Relaxed structures: AlN

In AlN, a fraction x of the Al atoms was replaced by Sc. Every composition used one cell of 8 atoms with 4 of these sites, and the atoms and the lattice relaxed.

AlN (P63mc), relaxed in BLYP (SIESTA):
{"group": "P6_3mc", "cell": {"a": 3.157, "c": 5.079}, "sites": [["Al", "2b", "1/3", "2/3", 0.5003], ["N", "2b", "1/3", "2/3", 0.1197]]}

ScAl3N4 (Cm), relaxed in PBEsol (Quantum ESPRESSO):
{"group": "Cm", "cell": {"a": 11.538, "b": 3.209, "c": 5.603, "beta": 119.01}, "sites": [["Al", "2a", 0.0042, 0, 0.6674], ["Al", "2a", 0.2504, 0.5, 0.0868], ["Al", "2a", 0.4967, 0, 0.1674], ["N", "2a", 0.051, 0, 0.3816], ["N", "2a", 0.0562, 0.5, 0.8931], ["N", "2a", 0.3074, 0, 0.993], ["N", "2a", 0.3178, 0.5, 0.4639], ["Sc", "2a", 0.2563, 0, 0.5867]]}

ScAlN2 (C2/m), relaxed in PBEsol (Quantum ESPRESSO):
{"group": "C2/m", "cell": {"a": 10.494, "b": 3.466, "c": 6.167, "beta": 125.24}, "sites": [["Al", "4i", 0.1298, 0, 0.7923], ["N", "4i", 0.1217, 0, 0.4731], ["N", "4i", 0.1315, 0.5, 0.9509], ["Sc", "4i", 0.1207, 0.5, 0.2903]]}

ScAlN2 (C2/m), relaxed in LDA (VASP):
{"group": "C2/m", "cell": {"a": 10.418, "b": 3.443, "c": 6.133, "beta": 125.33}, "sites": [["Al", "4i", 0.1294, 0, 0.7921], ["N", "4i", 0.1211, 0, 0.4727], ["N", "4i", 0.1318, 0.5, 0.9511], ["Sc", "4i", 0.121, 0.5, 0.2898]]}

ScAlN2 (C2/m), relaxed in BLYP (SIESTA):
{"group": "C2/m", "cell": {"a": 10.818, "b": 3.507, "c": 6.251, "beta": 124.59}, "sites": [["Al", "4i", 0.134, 0, 0.7954], ["N", "4i", 0.1258, 0, 0.4797], ["N", "4i", 0.1302, 0.5, 0.948], ["Sc", "4i", 0.1195, 0.5, 0.2929]]}

Sc3AlN4 (Imm2), relaxed in PBEsol (Quantum ESPRESSO):
{"group": "Imm2", "cell": {"a": 3.566, "b": 8.8, "c": 6.294}, "sites": [["Al", "2a", 0, 0, 0.3394], ["N", "2a", 0, 0, 0.6483], ["N", "2b", 0, 0.5, 0.6832], ["N", "4d", 0, 0.2496, 0.3346], ["Sc", "2b", 0, 0.5, 0.3286], ["Sc", "4d", 0, 0.254, 0.6657]]}

ScN (P63/mmc), relaxed in BLYP (SIESTA):
{"group": "P6_3/mmc", "cell": {"a": 3.764, "c": 4.559}, "sites": [["N", "2d", "1/3", "2/3", 0.75], ["Sc", "2c", "1/3", "2/3", 0.25]]}
